Ca2ZrSnO6 (Pm)

Ca2ZrSnO6 was built from Pb2ZrSnO6 (Pm; itself made from PbZrO3 by substitution) by replacing Pb by Ca.

VASP relaxed the cell in PBEsol, with PBE PAW potentials (O, Ca_sv, Zr_sv, Sn_d), a 520 eV cutoff, Gaussian smearing of 0.02 eV. That geometry also served for the hybrid PBE0@PBE (GPAW). A copy was also relaxed with the machine-learned potential SevenNet-l3i5.

Computing times, on virtual CPUs of a shared Intel Xeon server
Method | k-points | One run
PBEsol (VASP) | 6×6×3 | not given
r2SCAN (VASP) | 6×6×3 | not given
PBE0@PBE (GPAW) | 3×3×2 | 3 min on 2 CPUs
SevenNet-l3i5 | n/a | under 1 s on 1 CPU
One run is the wall time to compute the 10-atom cell from scratch, at fixed geometry with those k-points, plus any analysis of its bands, orbitals and charges, which differs between methods.

A machine-learned potential finds that this structure, once disturbed, distorts and gains at least 131 meV per atom. The PBE0@PBE k-mesh misses a band edge, which was reached by a step of 0.20 eV along the PBEsol bands.

Property | Method and value
Band gap (eV) | PBEsol gives 2.63, PBE0@PBE gives 5.07
Formation energy (eV/atom) | PBEsol gives −2.764, SevenNet-l3i5 gives −2.618
Volume per atom (Å³) | PBEsol gives 13.68, SevenNet-l3i5 gives 14.27
Bulk modulus (GPa) | SevenNet-l3i5 gives 116
Harmonic-mean electron mass (m_e) | PBEsol gives 0.363

In PBEsol the gap is indirect; the valence edge is mainly O p; the conduction edge is mainly Sn s and O s.

At 0 K, SevenNet-l3i5 finds it unstable, with imaginary vibration in a supercell of 40 atoms (down to 144i cm⁻¹).

The crystal is monoclinic (Pm). Its primitive cell in POSCAR format:
Ca2ZrSnO6
1.0
4.0875 0 -0.0192
0 4.0366 0
-0.1808 0 8.2899
O Zr Sn Ca
6 1 1 2
Direct
0.5849 0.5 0.9817
0.0458 0.5 0.7084
0.5603 0 0.7104
0.5223 0.5 0.4872
0.9999 0.5 0.2239
0.4727 0 0.2024
0.4967 0.5 0.2471
0.5452 0.5 0.7424
0.0464 0 0.5482
0.9398 0 0.0414

Zr has 6 O at 1.99 to 2.24 Å; Sn has 6 O at 1.99 to 2.12 Å.